Relaxed structures: ErFe2Si2

Biaxial strain was applied to ErFe2Si2 in the (001) plane. Positive strain is tensile. The atoms and the rest of the lattice relaxed, so that the only stress is the imposed one.

ErFe2Si2 (I4/mmm), spin-polarized, relaxed in PBEsol (our DFT code) (doubtful):
{"group": "I4/mmm", "cell": {"a": 3.881, "c": 9.563}, "sites": [["Er", "2a", 0, 0, 0], ["Fe", "4d", 0, 0.5, 0.25], ["Si", "4e", 0, 0, 0.3679]]}

ErFe2Si2 (I4/mmm), -2% biaxial strain in the (001) plane, spin-polarized, relaxed in PBEsol (our DFT code):
{"group": "I4/mmm", "cell": {"a": 3.81, "c": 9.722}, "sites": [["Er", "2a", 0, 0, 0], ["Fe", "4d", 0, 0.5, 0.25], ["Si", "4e", 0, 0, 0.3722]]}

ErFe2Si2 (I4/mmm), -2% biaxial strain in the (001) plane, spin-polarized, relaxed in r2SCAN (VASP) (doubtful):
{"group": "I4/mmm", "cell": {"a": 3.792, "c": 10.496}, "sites": [["Er", "2a", 0, 0, 0], ["Fe", "4d", 0, 0.5, 0.25], ["Si", "4e", 0, 0, 0.3872]]}

ErFe2Si2 (I4/mmm), -1% biaxial strain in the (001) plane, spin-polarized, relaxed in PBEsol (our DFT code) (doubtful):
{"group": "I4/mmm", "cell": {"a": 3.849, "c": 9.61}, "sites": [["Er", "2a", 0, 0, 0], ["Fe", "4d", 0, 0.5, 0.25], ["Si", "4e", 0, 0, 0.3705]]}

ErFe2Si2 (I4/mmm), -1% biaxial strain in the (001) plane, spin-polarized, relaxed in r2SCAN (VASP) (doubtful):
{"group": "I4/mmm", "cell": {"a": 3.83, "c": 10.429}, "sites": [["Er", "2a", 0, 0, 0], ["Fe", "4d", 0, 0.5, 0.25], ["Si", "4e", 0, 0, 0.3865]]}

ErFe2Si2 (I4/mmm), +1% biaxial strain in the (001) plane, spin-polarized, relaxed in PBEsol (our DFT code) (doubtful):
{"group": "I4/mmm", "cell": {"a": 3.927, "c": 9.388}, "sites": [["Er", "2a", 0, 0, 0], ["Fe", "4d", 0, 0.5, 0.25], ["Si", "4e", 0, 0, 0.3665]]}

ErFe2Si2 (I4/mmm), +2% biaxial strain in the (001) plane, spin-polarized, relaxed in PBEsol (our DFT code) (doubtful):
{"group": "I4/mmm", "cell": {"a": 3.966, "c": 9.303}, "sites": [["Er", "2a", 0, 0, 0], ["Fe", "4d", 0, 0.5, 0.25], ["Si", "4e", 0, 0, 0.3649]]}

ErFe2Si2 (I4/mmm), +2% biaxial strain in the (001) plane, spin-polarized, relaxed in r2SCAN (VASP) (doubtful):
{"group": "I4/mmm", "cell": {"a": 3.947, "c": 9.575}, "sites": [["Er", "2a", 0, 0, 0], ["Fe", "4d", 0, 0.5, 0.25], ["Si", "4e", 0, 0, 0.3696]]}

ErFe2Si2 (I4/mmm), +2% biaxial strain in the (001) plane, other dimensions held, spin-polarized, relaxed in PBEsol (our DFT code) (doubtful):
{"group": "I4/mmm", "cell": {"a": 3.966, "c": 9.493}, "sites": [["Er", "2a", 0, 0, 0], ["Fe", "4d", 0, 0.5, 0.25], ["Si", "4e", 0, 0, 0.3649]]}

ErFe2Si2 (I4/mmm), +2% biaxial strain in the (001) plane, other dimensions held, spin-polarized, relaxed in r2SCAN (VASP) (doubtful):
{"group": "I4/mmm", "cell": {"a": 3.947, "c": 9.774}, "sites": [["Er", "2a", 0, 0, 0], ["Fe", "4d", 0, 0.5, 0.25], ["Si", "4e", 0, 0, 0.37]]}
